Relaxed structures: TiCoNiZn

Films of TiCoNiZn with (100) faces were cut to different thicknesses. Each has the bulk's composition, and bare surfaces. The in-plane lattice was held at the bulk's, and all atoms relaxed.

TiCoNiZn (I-4m2), relaxed in PBEsol:
{"group": "I-4m2", "cell": {"a": 3.837, "c": 6.466}, "sites": [["Co", "2d", 0, 0.5, 0.75], ["Ni", "2c", 0, 0.5, 0.25], ["Ti", "2a", 0, 0, 0], ["Zn", "2b", 0, 0, 0.5]]}

TiCoNiZn (I-4m2), relaxed in r2SCAN+rVV10:
{"group": "I-4m2", "cell": {"a": 3.869, "c": 6.378}, "sites": [["Co", "2d", 0, 0.5, 0.75], ["Ni", "2c", 0, 0.5, 0.25], ["Ti", "2a", 0, 0, 0], ["Zn", "2b", 0, 0, 0.5]]}

The (100) surface of TiCoNiZn (I-4m2), 3.8 Å film, relaxed in r2SCAN:
8
Lattice="6.3996 0 0 0 3.8808 0 0 0 14.9181" pbc="T T F"
Zn 6.26 1.94 6.309
Ni 1.471 0 6.46
Ti 3.411 1.94 6.516
Co 4.857 0 6.9
Co 1.657 1.94 8.018
Ti 0.211 0 8.402
Ni 4.671 1.94 8.458
Zn 3.06 0 8.609

The (100) surface of TiCoNiZn (I-4m2), 3.8 Å film, relaxed in PBEsol:
8
Lattice="6.4661 0 0 0 3.8367 0 0 0 14.9181" pbc="T T F"
Zn 6.304 1.918 6.305
Ni 1.514 0 6.444
Ti 3.473 1.918 6.544
Co 4.874 0 6.932
Co 1.641 1.918 7.986
Ti 0.24 0 8.374
Ni 4.747 1.918 8.474
Zn 3.071 0 8.613

The (100) surface of TiCoNiZn (I-4m2), 3.8 Å film, relaxed in r2SCAN+rVV10:
8
Lattice="6.3773 0 0 0 3.8691 0 0 0 14.9181" pbc="T T F"
Zn 6.253 1.935 6.314
Ni 1.491 0 6.482
Ti 3.371 1.935 6.505
Co 4.828 0 6.87
Co 1.64 1.935 8.048
Ti 0.182 0 8.413
Ni 4.68 1.935 8.436
Zn 3.064 0 8.605

The (100) surface of TiCoNiZn (I-4m2), 5.8 Å film, relaxed in r2SCAN:
12
Lattice="6.3996 0 0 0 3.8808 0 0 0 16.8362" pbc="T T F"
Zn 0.007 1.94 6.314
Ti 3.195 1.94 6.478
Ni 1.567 0 6.638
Co 4.847 0 6.624
Zn 3.209 0 8.418
Ti 6.367 0 8.418
Co 1.635 1.94 8.418
Ni 4.752 1.94 8.418
Ni 1.567 0 10.198
Co 4.847 0 10.212
Ti 3.195 1.94 10.358
Zn 0.007 1.94 10.523

The (100) surface of TiCoNiZn (I-4m2), 5.8 Å film, relaxed in PBEsol:
12
Lattice="6.4661 0 0 0 3.8367 0 0 0 16.8362" pbc="T T F"
Zn 0.004 1.918 6.339
Ti 3.243 1.918 6.485
Ni 1.588 0 6.65
Co 4.883 0 6.658
Zn 3.23 0 8.418
Ti 6.446 0 8.418
Co 1.663 1.918 8.418
Ni 4.788 1.918 8.418
Ni 1.588 0 10.187
Co 4.883 0 10.179
Ti 3.243 1.918 10.351
Zn 0.004 1.918 10.497

The (100) surface of TiCoNiZn (I-4m2), 5.8 Å film, relaxed in r2SCAN+rVV10:
12
Lattice="6.3773 0 0 0 3.8691 0 0 0 16.8362" pbc="T T F"
Zn 0.006 1.935 6.317
Ti 3.188 1.935 6.472
Ni 1.563 0 6.636
Co 4.826 0 6.625
Zn 3.195 0 8.418
Ti 6.349 0 8.418
Co 1.627 1.935 8.418
Ni 4.736 1.935 8.418
Ni 1.563 0 10.2
Co 4.826 0 10.211
Ti 3.188 1.935 10.364
Zn 0.006 1.935 10.519

The (100) surface of TiCoNiZn (I-4m2), 7.7 Å film, relaxed in r2SCAN:
16
Lattice="6.3996 0 0 0 3.8808 0 0 0 18.7543" pbc="T T F"
Zn 0.013 1.94 6.282
Ti 3.188 1.94 6.473
Ni 1.571 0 6.619
Co 4.851 0 6.618
Zn 3.202 0 8.427
Ti 6.382 0 8.391
Co 1.611 1.94 8.375
Ni 4.78 1.94 8.389
Zn 0.002 1.94 10.327
Ni 1.58 0 10.366
Co 4.811 0 10.379
Ti 3.182 1.94 10.363
Co 1.651 1.94 12.137
Ni 4.77 1.94 12.136
Ti 6.388 0 12.282
Zn 3.213 0 12.472

The (100) surface of TiCoNiZn (I-4m2), 7.7 Å film, relaxed in PBEsol:
16
Lattice="6.4661 0 0 0 3.8367 0 0 0 18.7543" pbc="T T F"
Zn 0.002 1.918 6.316
Ti 3.244 1.918 6.492
Ni 1.599 0 6.642
Co 4.876 0 6.665
Zn 3.231 0 8.45
Ti 6.453 0 8.392
Co 1.638 1.918 8.378
Ni 4.821 1.918 8.41
Ni 1.588 0 10.345
Zn 6.464 1.918 10.305
Co 4.871 0 10.376
Ti 3.22 1.918 10.362
Co 1.643 1.918 12.089
Ni 4.832 1.918 12.112
Ti 0.011 0 12.262
Zn 3.235 0 12.438

The (100) surface of TiCoNiZn (I-4m2), 7.7 Å film, relaxed in r2SCAN+rVV10:
16
Lattice="6.3773 0 0 0 3.8691 0 0 0 18.7543" pbc="T T F"
Zn 0.012 1.935 6.287
Ti 3.179 1.935 6.471
Ni 1.565 0 6.621
Co 4.832 0 6.622
Zn 3.191 0 8.429
Ti 6.361 0 8.395
Co 1.604 1.935 8.377
Ni 4.764 1.935 8.392
Zn 0.002 1.935 10.326
Ni 1.575 0 10.362
Co 4.793 0 10.377
Ti 3.173 1.935 10.359
Co 1.644 1.935 12.132
Ni 4.754 1.935 12.134
Ti 6.368 0 12.283
Zn 3.201 0 12.467
